Relaxed structures: Cs4RbKAs2

In Cs4RbKAs2, a fraction x of the K atoms was replaced by Na. Every composition used one cell of 16 atoms with 2 of these sites, and the atoms and the lattice relaxed.

Cs4RbKAs2 (P-6m2), relaxed in PBEsol (VASP):
{"group": "P-6m2", "cell": {"a": 5.966, "c": 11.284}, "sites": [["As", "1a", 0, 0, 0], ["As", "1f", "2/3", "1/3", 0.5], ["Cs", "2g", 0, 0, 0.3329], ["Cs", "2i", "2/3", "1/3", 0.1671], ["K", "1d", "1/3", "2/3", 0.5], ["Rb", "1c", "1/3", "2/3", 0]]}

Cs4RbNaAs2 (Amm2), relaxed in PBEsol (VASP):
{"group": "Amm2", "cell": {"a": 11.441, "b": 5.789, "c": 10.019}, "sites": [["As", "2a", 0, 0, 0.0002], ["As", "2b", 0.5, 0, 0.3333], ["Cs", "4c", 0.1654, 0, 0.3334], ["Cs", "4c", 0.3362, 0, 0.9999], ["Na", "2b", 0.5, 0, 0.6664], ["Rb", "2a", 0, 0, 0.6668]]}
